Crystal record: CdSn4SSe4 (Imm2)

CdSn4SSe4 was built from CdZn4SSe4 (Imm2) by replacing Zn by Sn.

VASP relaxed the cell in PBE, with PBE PAW potentials (S, Se, Cd, Sn_d), a 450 eV cutoff, Gaussian smearing of 0.1 eV.

Computing times, on virtual CPUs of a shared server
Method | k-points | One run
PBE (VASP) | 7×7×7 | 3 min on 4 CPUs
One run is the wall time to compute the 10-atom cell from scratch, at fixed geometry with those k-points, plus any analysis of its bands, orbitals and charges, which differs between methods.

The cell's proportions changed by 90% as it relaxed. The formation energy's elemental references include the S8 molecule.

The crystal is orthorhombic (Imm2). Its primitive cell in POSCAR format:
CdSn4SSe4
1.0
-4.2639 0 0
0 0 -4.4146
2.1319 -14.7735 -2.2073
S Sn Se Cd
1 4 4 1
Direct
0.5 0.6686 0
0.5915 0.5175 0.183
0.2017 0.8953 0.4033
0.7983 0.2987 0.5967
0.4085 0.7005 0.817
0.0896 0.0876 0.1791
0.7014 0.447 0.4028
0.2986 0.8498 0.5972
0.9104 0.2667 0.8209
0 0.0182 0

Band gap (eV): PBE gives 0.32
Formation energy (eV/atom): PBE gives −0.441
Volume per atom (Å³): PBE gives 27.81

In PBE the gap is direct; the valence edge is mainly Se p, Sn s and Sn p; the conduction edge is mainly Sn p. Local-orbital PBEsol in the program SIESTA disagrees on the band gap, giving 0.00 eV. The machine-learned potential PET-MAD-S 1.6 has no result, as it relaxes the crystal to another structure.